Relaxed structures: Sb

In strained Sb, one Sb atom in 32 was replaced by Si or Sn. All runs used one cell of 32 atoms, in which the atoms and the lattice normal to the strained plane relaxed.

Sb (R-3m), under +1.5% of biaxial strain in the (0001) plane, relaxed in PBEsol (VASP):
{"group": "R-3m", "cell": {"a": 4.389, "c": 10.855}, "sites": [["Sb", "6c", 0, 0, 0.2635]]}

Si substituting for Sb in Sb (R-3m), under +1.5% of biaxial strain in the (0001) plane, 1 in 32, relaxed in PBEsol (VASP):
{"group": "R3m", "cell": {"a": 17.557, "c": 10.809}, "sites": [["Sb", "3a", 0, 0, 0.2626], ["Sb", "9b", 0.0006, 0.5003, 0.2632], ["Sb", "9b", 0.0026, 0.5013, 0.735], ["Sb", "9b", 0.0815, 0.1629, 0.9263], ["Sb", "9b", 0.0835, 0.167, 0.4024], ["Sb", "9b", 0.1533, 0.0767, 0.6062], ["Sb", "9b", 0.1668, 0.0834, 0.0696], ["Sb", "18c", 0.0826, 0.4157, 0.9296], ["Sb", "18c", 0.0855, 0.4184, 0.4019], ["Si", "3a", 0, 0, 0.7399]]}

Sn substituting for Sb in Sb (R-3m), under +1.5% of biaxial strain in the (0001) plane, 1 in 32, relaxed in PBEsol (VASP):
{"group": "R3m", "cell": {"a": 17.557, "c": 10.882}, "sites": [["Sb", "3a", 0, 0, 0.2635], ["Sb", "9b", 0.0004, 0.5002, 0.2635], ["Sb", "9b", 0.0829, 0.1658, 0.9296], ["Sb", "9b", 0.0833, 0.1666, 0.4029], ["Sb", "9b", 0.1662, 0.0831, 0.5979], ["Sb", "9b", 0.1668, 0.0834, 0.0693], ["Sb", "9b", 0.167, 0.334, 0.0709], ["Sb", "18c", 0.0838, 0.4165, 0.4019], ["Sb", "18c", 0.0839, 0.4168, 0.9301], ["Sn", "3a", 0, 0, 0.7419]]}
